Au7Al (P-1)

This crystal was derived from Ag7Al (P-1) by replacing Ag by Au.

Our DFT code relaxed the cell in r2SCAN, with our DFT code's soft PAW datasets, plane waves to 500 eV, Gaussian smearing of 0.1 eV. A copy was also relaxed with PBEsol (our DFT code).

Computing times, on virtual CPUs of a shared AMD EPYC server
Method | k-points | One run
r2SCAN (our DFT code) | 8×8×7 | 3.4 min on 2 CPUs
r2SCAN (VASP) | 8×8×7 | not given
PBEsol (our DFT code) | 8×8×7 | 2.7 min on 1 CPU
r2SCAN+SOC (our DFT code) | 8×8×7 | 3.2 min on 6 CPUs
MS-B86bl (VASP) | 8×8×7 | not given
HSE06 (our DFT code) | 7×7×6 | 2.5 min on 8 CPUs
HISS (our DFT code) | 7×7×6 | 1.9 min on 8 CPUs
One run is the wall time to compute the 8-atom cell from scratch, at fixed geometry with those k-points, plus any analysis of its bands, orbitals and charges, which differs between methods.

The cell's proportions changed by 30% as it relaxed. The density of states is a broadened average over interpolated bands, and can be 20% or more from the value at the Fermi level itself.

data_Au7Al
_symmetry_space_group_name_H-M 'P-1'
_symmetry_Int_Tables_number 2
_cell_length_a 5.342
_cell_length_b 5.345
_cell_length_c 5.525
_cell_angle_alpha 117.57
_cell_angle_beta 93.32
_cell_angle_gamma 95.58
loop_
_atom_site_label
_atom_site_fract_x
_atom_site_fract_y
_atom_site_fract_z
Al1 0 0.5 0.5
Au1 0 0 0
Au2 0.5527 0.249 0.2506
Au3 0.2418 0.6134 0.159
Au4 0.2422 0.1593 0.6179

At 0 K, PBEsol finds no imaginary vibration at the zone centre. The machine-learned potential PET-MAD-S 1.6 relaxes the crystal into a higher symmetry, or very nearly so.

Method | Formation energy (eV/atom) | Volume per atom (Å³) | Density of states at E_F (states/eV per atom)
r2SCAN | −0.107 | 17.28 | 0.26
PBEsol | −0.126 | 16.79 | 0.27

It has no band gap in r2SCAN, and the states at the Fermi level are mainly Au s and Au d. It has none in HSE06 or HISS either. The force field EAM has no result, as it relaxes the crystal to another structure.